Computed properties of GaAlBP3 (P63mc)

GaAlBP3 was built from GaAlBN3 (P63mc; itself made from BN by substitution) by replacing N by P.

How was it computed?
VASP relaxed the cell in PBE+D3(BJ), with PBE PAW potentials (B, Al, P, Ga_d), a 520 eV cutoff, Gaussian smearing of 0.1 eV.

Computing times, on virtual CPUs of a shared server
Method | k-points | One run
PBE+D3(BJ) (VASP) | 10×10×1 | 1.9 min on 1 CPU
r2SCAN+D3(BJ) (VASP) | 10×10×1 | 9.5 min on 2 CPUs
HSE06 (VASP) | 6×6×1 | 11 min on 6 CPUs
One run is the wall time to compute the 12-atom cell from scratch, at fixed geometry with those k-points, plus any analysis of its bands, orbitals and charges, which differs between methods.

An atom moved by 0.8 Å as the cell relaxed, so its bonds may not be those that it was built with. A machine-learned potential finds that this structure, once disturbed, distorts and gains at least 206 meV per atom. The density of states is a broadened average over interpolated bands, and can be 20% or more from the value at the Fermi level itself. The formation energy's elemental references include orthorhombic P.

What does the calculation predict?
Method | Formation energy (eV/atom) | Volume per atom (Å³) | Density of states within 0.4 eV of E_F (states/eV per atom)
PBE+D3(BJ) | 0.087 | 15.72 | 0.34

It has no band gap in PBE+D3(BJ), and the states at the Fermi level are mainly P p.

What is known of its stability?
In PBE+D3(BJ) it is unstable against its elements.

Where are the atoms?
{"space_group": "P63mc (No. 186)", "abc_angstrom": [3.365, 3.365, 19.237], "angles": [90, 90, 120], "sites": [["B", "2a", 0, 0, 0.1016], ["P", "2b", 0.6667, 0.3333, 0.0817], ["P", "2b", 0.3333, 0.6667, 0.2804], ["P", "2b", 0.6667, 0.3333, 0.4474], ["Al", "2a", 0, 0, 0.2132], ["Ga", "2a", 0, 0, 0.3757]]}